Computed properties of RhAl3 (Pmmn)

RhAl3 was modelled from RhAl3 (P63/mmc) by relaxing it anew from a structure of space group Pmmn.

The geometry is from r2SCAN (our DFT code, 500 eV cutoff) under symmetry constraints. Values from PBEsol (our DFT code) and the machine-learned potential PET-OMat-S follow a separate relaxation.

Computing times, on virtual CPUs of a shared AMD EPYC server
Method | k-points | One run
r2SCAN (our DFT code) | 8×8×8 | 63 s on 1 CPU
PBEsol (our DFT code) | 8×8×8 | 34 s on 1 CPU
MS-B86bl (VASP) | 8×8×8 | not given
TPSS (VASP) | 8×8×8 | not given
HSE06 (our DFT code) | 7×7×7 | 66 s on 4 CPUs
PET-OMat-S | n/a | under 1 s on 1 CPU
One run is the wall time to compute the 8-atom cell from scratch, at fixed geometry with those k-points, plus any analysis of its bands, orbitals and charges, which differs between methods.

The resistivity is only the part that phonons cause in a perfect, ordered crystal, by the Boltzmann equation with harmonic phonons and no thermal expansion. In tests, half of 74 compounds measured 1.1 to 2 times r2SCAN's value, or 1.2 to 2.1 times PBEsol's, in part from their defects. A quarter measured more, carbides often several times as much, and a few about a third less than was computed. The mean over directions is the inverse of the mean conductivity, and is near a polycrystal's value.

Property | r2SCAN | PBEsol | PET-OMat-S
Formation energy (eV/atom) | −0.623 | −0.574 | −0.554
Volume per atom (Å³) | 14.28 | 14.27 | 14.74
Resistivity from phonons at 300 K (mean over directions), in μΩ cm | 16.2 | 17.4 | n/a
Bulk modulus (GPa) | n/a | 145 | 116

It has no band gap in r2SCAN, and the states at the Fermi level are mainly Al p and Rh d. It has none in HSE06 either.

At 0 K, r2SCAN finds no imaginary vibration in a supercell of 144 atoms. In r2SCAN another structure, of space group P63/mmc, lies 77 meV/atom lower.

{"space_group": "Pmmn (No. 59, origin choice 1)", "abc_angstrom": [4.535, 5.318, 4.736], "angles": [90, 90, 90], "sites": [["Al", "2b", 0.5, 0, 0.1406], ["Al", "4e", 0, 0.2486, 0.3361], ["Rh", "2a", 0, 0, 0.8163]]}